Relaxed structures: IrSbP

In IrSbP, a fraction x of the Sb atoms was replaced by Bi. Every composition used one cell of 12 atoms with 4 of these sites, and the atoms and the lattice relaxed.

IrSbP (P21/c), relaxed in BEEF-vdW (VASP):
{"group": "P2_1/c", "cell": {"a": 6.298, "b": 6.249, "c": 6.317, "beta": 112.43}, "sites": [["Ir", "4e", 0.2052, 0.5174, 0.7016], ["P", "4e", 0.1489, 0.6361, 0.3254], ["Sb", "4e", 0.3432, 0.1235, 0.6376]]}

Ir4BiSb3P4 (P1), relaxed in PBEsol (our DFT code):
12
Lattice="6.2552 -0.0236 -0.0005 -0.0235 6.1963 0.0109 -2.4168 0.0193 5.7815" pbc="T T T"
Sb 1.807 2.331 0.804
P 4.919 0.83 1.004
Ir 0.787 6.075 1.152
Ir 4.245 2.976 1.727
P 0.131 3.953 1.889
Sb 3.217 5.417 2.1
Bi 0.598 0.785 3.701
P 3.678 2.243 3.9
Ir -0.451 3.254 4.066
Ir 3.071 0.094 4.618
P -1.114 5.327 4.801
Sb 2.003 3.867 4.989

Ir4BiSb3P4 (P1), relaxed in HSE06 (our DFT code):
12
Lattice="6.2423 -0.0218 0.0026 -0.0215 6.1937 0.0094 -2.409 0.0172 5.7761" pbc="T T T"
Sb 1.802 2.336 0.801
P 4.906 0.82 1.009
Ir 0.791 6.077 1.151
Ir 4.232 2.981 1.727
P 0.134 3.942 1.884
Sb 3.215 5.42 2.102
Bi 0.598 0.78 3.693
P 3.671 2.251 3.902
Ir -0.442 3.245 4.065
Ir 3.061 0.088 4.615
P -1.103 5.334 4.791
Sb 2.005 3.86 4.99

Ir2BiSbP2 (P21), relaxed in PBEsol (our DFT code):
{"group": "P2_1", "cell": {"a": 6.296, "b": 6.227, "c": 6.297, "beta": 112.75}, "sites": [["Bi", "2a", 0.391, 0.8743, 0.3446], ["Ir", "2a", 0.0515, 0.5199, 0.7952], ["Ir", "2a", 0.4526, 0.4777, 0.196], ["P", "2a", 0.0771, 0.363, 0.1462], ["P", "2a", 0.4199, 0.6418, 0.8531], ["Sb", "2a", 0.1103, 0.1233, 0.6568]]}

Ir2BiSbP2 (P21), relaxed in BEEF-vdW (VASP):
{"group": "P2_1", "cell": {"a": 6.387, "b": 6.321, "c": 6.393, "beta": 112.52}, "sites": [["Bi", "2a", 0.3914, 0.8749, 0.3445], ["Ir", "2a", 0.0517, 0.5203, 0.7956], ["Ir", "2a", 0.4531, 0.4769, 0.1947], ["P", "2a", 0.0777, 0.3644, 0.1457], ["P", "2a", 0.4192, 0.6408, 0.8533], ["Sb", "2a", 0.1097, 0.1225, 0.6571]]}

Ir2BiSbP2 (P21), relaxed in HSE06 (our DFT code):
{"group": "P2_1", "cell": {"a": 6.282, "b": 6.223, "c": 6.288, "beta": 112.67}, "sites": [["Bi", "2a", 0.3439, 0.1253, 0.39], ["Ir", "2a", 0.1972, 0.5211, 0.4531], ["Ir", "2a", 0.2056, 0.981, 0.9486], ["P", "2a", 0.1464, 0.6352, 0.0766], ["P", "2a", 0.1473, 0.8599, 0.5792], ["Sb", "2a", 0.3425, 0.3775, 0.8891]]}

Ir4Bi3SbP4 (P1), relaxed in PBEsol (our DFT code):
12
Lattice="6.3397 0.0232 -0.0011 0.023 6.2541 -0.0099 -2.45 -0.0182 5.8335" pbc="T T T"
Bi 1.837 2.35 0.826
P 4.988 0.87 1
Ir 0.804 6.089 1.155
Ir 4.346 3.024 1.754
P 0.107 4.012 1.922
Sb 3.297 5.492 2.089
Bi 0.617 0.775 3.744
P 3.798 2.252 3.896
Ir -0.456 3.274 4.069
Ir 3.152 0.147 4.645
P -1.084 5.355 4.836
Bi 2.071 3.914 4.999

Ir4Bi3SbP4 (P1), relaxed in HSE06 (our DFT code):
12
Lattice="6.3227 0.0209 0.0021 0.0208 6.2504 -0.0083 -2.4405 -0.0158 5.827" pbc="T T T"
Bi 1.83 2.351 0.821
P 4.973 0.857 1.006
Ir 0.806 6.091 1.158
Ir 4.328 3.028 1.754
P 0.113 3.997 1.918
Sb 3.291 5.492 2.094
Bi 0.615 0.774 3.734
P 3.782 2.262 3.9
Ir -0.448 3.266 4.07
Ir 3.138 0.139 4.64
P -1.077 5.363 4.828
Bi 2.067 3.911 5.002

IrBiP (P21/c), relaxed in HSE06 (our DFT code):
{"group": "P2_1/c", "cell": {"a": 6.366, "b": 6.276, "c": 6.348, "beta": 112.77}, "sites": [["Bi", "4e", 0.3437, 0.1247, 0.6419], ["Ir", "4e", 0.1964, 0.5243, 0.7], ["P", "4e", 0.1443, 0.6393, 0.331]]}
